Relaxed structures: ZrSiC2

In ZrSiC2, one Zr atom in 9 was replaced by Nb, In or Ta. All runs used one cell of 36 atoms, in which the atoms and the lattice relaxed.

ZrSiC2 (P3m1), relaxed in r2SCAN-L (VASP):
{"group": "P3m1", "cell": {"a": 3.374, "c": 5.431}, "sites": [["C", "1b", "1/3", "2/3", 0.1546], ["C", "1c", "2/3", "1/3", 0.5903], ["Si", "1b", "1/3", "2/3", 0.4957], ["Zr", "1c", "2/3", "1/3", 0.0094]]}

ZrSiC2 (P3m1), relaxed in r2SCAN+D3(BJ)-ATM+SOC (our DFT code):
{"group": "P3m1", "cell": {"a": 3.371, "c": 5.39}, "sites": [["C", "1b", "1/3", "2/3", 0.4104], ["C", "1c", "2/3", "1/3", 0.8468], ["Si", "1c", "2/3", "1/3", 0.5039], ["Zr", "1b", "1/3", "2/3", 0.9889]]}

Nb substituting for Zr in ZrSiC2 (P3m1), 1 in 9, relaxed in r2SCAN (our DFT code):
{"group": "R3m", "cell": {"a": 10.083, "c": 16.231}, "sites": [["C", "3a", 0, 0, 0.0235], ["C", "3a", 0, 0, 0.353], ["C", "3a", 0, 0, 0.6956], ["C", "9b", 0.2118, 0.1059, 0.1715], ["C", "9b", 0.219, 0.1095, 0.5038], ["C", "9b", 0.2211, 0.4422, 0.5053], ["C", "18c", 0.0011, 0.3336, 0.693], ["Nb", "3a", 0, 0, 0.2184], ["Si", "9b", 0.2204, 0.1102, 0.0558], ["Si", "9b", 0.222, 0.444, 0.0561], ["Si", "9b", 0.222, 0.444, 0.3912], ["Zr", "3a", 0, 0, 0.5558], ["Zr", "3a", 0, 0, 0.8835], ["Zr", "18c", 0.0009, 0.3355, 0.8851]]}

Nb substituting for Zr in ZrSiC2 (P3m1), 1 in 9, relaxed in PBEsol (VASP):
{"group": "R3m", "cell": {"a": 10.041, "c": 16.142}, "sites": [["C", "3a", 0, 0, 0.0237], ["C", "3a", 0, 0, 0.353], ["C", "3a", 0, 0, 0.6964], ["C", "9b", 0.2117, 0.1059, 0.1716], ["C", "9b", 0.2185, 0.1092, 0.504], ["C", "9b", 0.221, 0.442, 0.5056], ["C", "18c", 0.0009, 0.3335, 0.6932], ["Nb", "3a", 0, 0, 0.2187], ["Si", "9b", 0.2206, 0.1103, 0.055], ["Si", "9b", 0.2219, 0.4438, 0.3906], ["Si", "9b", 0.2222, 0.1111, 0.3886], ["Zr", "3a", 0, 0, 0.5568], ["Zr", "3a", 0, 0, 0.8836], ["Zr", "18c", 0.0011, 0.3358, 0.8853]]}

Nb substituting for Zr in ZrSiC2 (P3m1), 1 in 9, relaxed in r2SCAN-L (VASP):
{"group": "R3m", "cell": {"a": 10.065, "c": 16.318}, "sites": [["C", "3a", 0, 0, 0.0235], ["C", "3a", 0, 0, 0.353], ["C", "3a", 0, 0, 0.6954], ["C", "9b", 0.2117, 0.1059, 0.171], ["C", "9b", 0.2191, 0.1095, 0.5033], ["C", "9b", 0.2211, 0.4422, 0.5047], ["C", "18c", 0.0011, 0.3336, 0.6929], ["Nb", "3a", 0, 0, 0.219], ["Si", "9b", 0.2205, 0.1103, 0.0559], ["Si", "9b", 0.222, 0.444, 0.0561], ["Si", "9b", 0.2221, 0.4441, 0.3912], ["Zr", "3a", 0, 0, 0.5562], ["Zr", "3a", 0, 0, 0.8843], ["Zr", "18c", 0.001, 0.3355, 0.8858]]}

Nb substituting for Zr in ZrSiC2 (P3m1), 1 in 9, relaxed in r2SCAN+D3(BJ)-ATM+SOC (our DFT code):
{"group": "R3m", "cell": {"a": 10.056, "c": 16.193}, "sites": [["C", "3a", 0, 0, 0.0235], ["C", "3a", 0, 0, 0.3531], ["C", "3a", 0, 0, 0.6958], ["C", "9b", 0.2118, 0.1059, 0.1714], ["C", "9b", 0.2189, 0.1094, 0.5037], ["C", "9b", 0.2211, 0.4422, 0.5052], ["C", "18c", 0.0011, 0.3336, 0.693], ["Nb", "3a", 0, 0, 0.2187], ["Si", "9b", 0.2204, 0.1102, 0.0557], ["Si", "9b", 0.222, 0.444, 0.3911], ["Si", "9b", 0.222, 0.444, 0.056], ["Zr", "3a", 0, 0, 0.5561], ["Zr", "3a", 0, 0, 0.8836], ["Zr", "18c", 0.001, 0.3356, 0.8852]]}

In substituting for Zr in ZrSiC2 (P3m1), 1 in 9, relaxed in r2SCAN (our DFT code):
{"group": "R3m", "cell": {"a": 10.003, "c": 16.589}, "sites": [["C", "3a", 0, 0, 0.0208], ["C", "3a", 0, 0, 0.3632], ["C", "3a", 0, 0, 0.6928], ["C", "9b", 0.2209, 0.4418, 0.5025], ["C", "9b", 0.2217, 0.4434, 0.8338], ["C", "9b", 0.2221, 0.111, 0.5038], ["C", "18c", 0.0016, 0.3346, 0.0248], ["In", "3a", 0, 0, 0.2278], ["Si", "9b", 0.2197, 0.1099, 0.0558], ["Si", "9b", 0.2214, 0.4427, 0.3904], ["Si", "9b", 0.2221, 0.4442, 0.0584], ["Zr", "3a", 0, 0, 0.5554], ["Zr", "3a", 0, 0, 0.8835], ["Zr", "18c", 0.0024, 0.3353, 0.8873]]}

In substituting for Zr in ZrSiC2 (P3m1), 1 in 9, relaxed in PBEsol (VASP):
{"group": "R3m", "cell": {"a": 9.947, "c": 16.557}, "sites": [["C", "3a", 0, 0, 0.0301], ["C", "3a", 0, 0, 0.3596], ["C", "3a", 0, 0, 0.6872], ["C", "9b", 0.2209, 0.4417, 0.1689], ["C", "9b", 0.2219, 0.4438, 0.5003], ["C", "9b", 0.2221, 0.1111, 0.1707], ["C", "18c", 0.0017, 0.3345, 0.6915], ["In", "3a", 0, 0, 0.8953], ["Si", "9b", 0.2198, 0.1099, 0.7218], ["Si", "9b", 0.2214, 0.4428, 0.0564], ["Si", "9b", 0.222, 0.444, 0.7248], ["Zr", "3a", 0, 0, 0.2228], ["Zr", "3a", 0, 0, 0.5505], ["Zr", "18c", 0.0023, 0.3351, 0.5545]]}

In substituting for Zr in ZrSiC2 (P3m1), 1 in 9, relaxed in r2SCAN-L (VASP):
{"group": "R3m", "cell": {"a": 9.992, "c": 16.652}, "sites": [["C", "3a", 0, 0, 0.03], ["C", "3a", 0, 0, 0.3594], ["C", "3a", 0, 0, 0.6877], ["C", "9b", 0.221, 0.4419, 0.1687], ["C", "9b", 0.2214, 0.4428, 0.5], ["C", "9b", 0.2221, 0.1111, 0.1701], ["C", "18c", 0.0017, 0.3346, 0.6915], ["In", "3a", 0, 0, 0.8947], ["Si", "9b", 0.2199, 0.1099, 0.7225], ["Si", "9b", 0.2214, 0.4428, 0.057], ["Si", "9b", 0.222, 0.4441, 0.7251], ["Zr", "3a", 0, 0, 0.2225], ["Zr", "3a", 0, 0, 0.5508], ["Zr", "18c", 0.0023, 0.3352, 0.5543]]}

In substituting for Zr in ZrSiC2 (P3m1), 1 in 9, relaxed in r2SCAN+D3(BJ)-ATM+SOC (our DFT code):
{"group": "R3m", "cell": {"a": 9.976, "c": 16.549}, "sites": [["C", "3a", 0, 0, 0.0299], ["C", "3a", 0, 0, 0.3595], ["C", "3a", 0, 0, 0.6875], ["C", "9b", 0.2209, 0.4418, 0.1691], ["C", "9b", 0.2219, 0.4437, 0.5004], ["C", "9b", 0.2221, 0.1111, 0.1704], ["C", "18c", 0.0016, 0.3346, 0.6916], ["In", "3a", 0, 0, 0.8946], ["Si", "9b", 0.2197, 0.1098, 0.7224], ["Si", "9b", 0.2214, 0.4428, 0.0569], ["Si", "9b", 0.2221, 0.4442, 0.725], ["Zr", "3a", 0, 0, 0.2221], ["Zr", "3a", 0, 0, 0.5502], ["Zr", "18c", 0.0024, 0.3353, 0.554]]}

Ta substituting for Zr in ZrSiC2 (P3m1), 1 in 9, relaxed in r2SCAN (our DFT code):
{"group": "R3m", "cell": {"a": 10.085, "c": 16.225}, "sites": [["C", "3a", 0, 0, 0.0188], ["C", "3a", 0, 0, 0.3622], ["C", "3a", 0, 0, 0.6903], ["C", "9b", 0.2114, 0.1057, 0.8386], ["C", "9b", 0.2187, 0.1094, 0.1703], ["C", "9b", 0.2212, 0.4425, 0.1719], ["C", "18c", 0.0013, 0.3338, 0.3597], ["Si", "9b", 0.2203, 0.1102, 0.7227], ["Si", "9b", 0.2218, 0.4435, 0.7226], ["Si", "9b", 0.222, 0.444, 0.0579], ["Ta", "3a", 0, 0, 0.8858], ["Zr", "3a", 0, 0, 0.2225], ["Zr", "3a", 0, 0, 0.5505], ["Zr", "18c", 0.0008, 0.3355, 0.5517]]}

Ta substituting for Zr in ZrSiC2 (P3m1), 1 in 9, relaxed in PBEsol (VASP):
{"group": "R3m", "cell": {"a": 10.043, "c": 16.144}, "sites": [["C", "3a", 0, 0, 0.0237], ["C", "3a", 0, 0, 0.3526], ["C", "3a", 0, 0, 0.6962], ["C", "9b", 0.212, 0.106, 0.1718], ["C", "9b", 0.2183, 0.1092, 0.5039], ["C", "9b", 0.2211, 0.4422, 0.5055], ["C", "18c", 0.001, 0.3337, 0.6932], ["Si", "9b", 0.2206, 0.1103, 0.0552], ["Si", "9b", 0.2219, 0.4437, 0.3906], ["Si", "9b", 0.222, 0.444, 0.0553], ["Ta", "3a", 0, 0, 0.2194], ["Zr", "3a", 0, 0, 0.5568], ["Zr", "3a", 0, 0, 0.8838], ["Zr", "18c", 0.0009, 0.3356, 0.8853]]}

Ta substituting for Zr in ZrSiC2 (P3m1), 1 in 9, relaxed in r2SCAN-L (VASP):
{"group": "R3m", "cell": {"a": 10.069, "c": 16.313}, "sites": [["C", "3a", 0, 0, 0.019], ["C", "3a", 0, 0, 0.3619], ["C", "3a", 0, 0, 0.6902], ["C", "9b", 0.2118, 0.1059, 0.8379], ["C", "9b", 0.2189, 0.1095, 0.1698], ["C", "9b", 0.2212, 0.4425, 0.1713], ["C", "18c", 0.0013, 0.3338, 0.3595], ["Si", "9b", 0.2205, 0.1102, 0.7228], ["Si", "9b", 0.2217, 0.4435, 0.7227], ["Si", "9b", 0.2221, 0.4441, 0.0578], ["Ta", "3a", 0, 0, 0.8863], ["Zr", "3a", 0, 0, 0.2228], ["Zr", "3a", 0, 0, 0.5512], ["Zr", "18c", 0.0008, 0.3354, 0.5524]]}

Ta substituting for Zr in ZrSiC2 (P3m1), 1 in 9, relaxed in r2SCAN+D3(BJ)-ATM+SOC (our DFT code):
{"group": "R3m", "cell": {"a": 10.058, "c": 16.187}, "sites": [["C", "3a", 0, 0, 0.0188], ["C", "3a", 0, 0, 0.3623], ["C", "3a", 0, 0, 0.6903], ["C", "9b", 0.2115, 0.1057, 0.8385], ["C", "9b", 0.2186, 0.1093, 0.1702], ["C", "9b", 0.2212, 0.4424, 0.1719], ["C", "18c", 0.0013, 0.3338, 0.3597], ["Si", "9b", 0.2203, 0.1102, 0.7226], ["Si", "9b", 0.2218, 0.4436, 0.7225], ["Si", "9b", 0.222, 0.444, 0.0578], ["Ta", "3a", 0, 0, 0.8858], ["Zr", "3a", 0, 0, 0.2228], ["Zr", "3a", 0, 0, 0.5505], ["Zr", "18c", 0.0008, 0.3355, 0.5518]]}
